Computed properties of RbSn2Sb3O12 (R-3)

This crystal was modelled from RbSn2P3O12 (R-3) by replacing P by Sb.

VASP relaxed the cell in r2SCAN, with PBE PAW potentials (O, Rb_sv, Sn_d, Sb), a 520 eV cutoff, Gaussian smearing of 0.02 eV. That geometry also served for the hybrid HSE06@PBE (GPAW). A copy was also relaxed with PBEsol (VASP).

Computing times, on virtual CPUs of a shared server
Method | k-points | One run
r2SCAN (VASP) | 3×3×3 | not given
r2SCAN (GPAW) | 3×3×3 | 3 h on 16 CPUs
PBEsol (VASP) | 3×3×3 | not given
MS2 (VASP) | 3×3×3 | not given
HSE06@PBE (GPAW) | 2×2×2 | 12 min on 16 CPUs
One run is the wall time to compute the 36-atom cell from scratch, at fixed geometry with those k-points, plus any analysis of its bands, orbitals and charges, which differs between methods.

data_RbSn2Sb3O12
_symmetry_space_group_name_H-M 'R-3'
_symmetry_Int_Tables_number 148
_cell_length_a 9.033
_cell_length_b 9.033
_cell_length_c 25.554
_cell_angle_alpha 90
_cell_angle_beta 90
_cell_angle_gamma 120
loop_
_atom_site_label
_atom_site_fract_x
_atom_site_fract_y
_atom_site_fract_z
O1 0.2088 0.1133 0.1012
O2 0.2067 0.0428 0.3135
O3 0.1857 0.1606 0.4087
O4 0.1091 0.2121 0.1971
Sb1 0.2745 0.002 0.2484
Rb1 0 0 0.5
Rb2 0 0 0
Sn1 0 0 0.3572
Sn2 0 0 0.1491

Rb has 6 O at 2.82 to 3.06 Å; Sn has 6 O at 2.04 to 2.06 Å; Sb has 4 O at 1.87 to 1.89 Å.

Property | r2SCAN | HSE06@PBE | PBEsol
Band gap (eV) | 2.38 | 3.46 | 1.71
Formation energy (eV/atom) | −1.539 | n/a | −1.421
Volume per atom (Å³) | 16.72 | n/a | 16.64
Harmonic-mean electron mass (m_e) | 0.388 | n/a | 0.380
Harmonic-mean hole mass (m_e) | n/a | n/a | 5.65

In r2SCAN the gap is indirect; the valence edge is mainly O p; the conduction edge is mainly O p, Sb s and O s.

At 0 K, the machine-learned potential MACE-MPA-0 finds no imaginary vibration at the zone centre.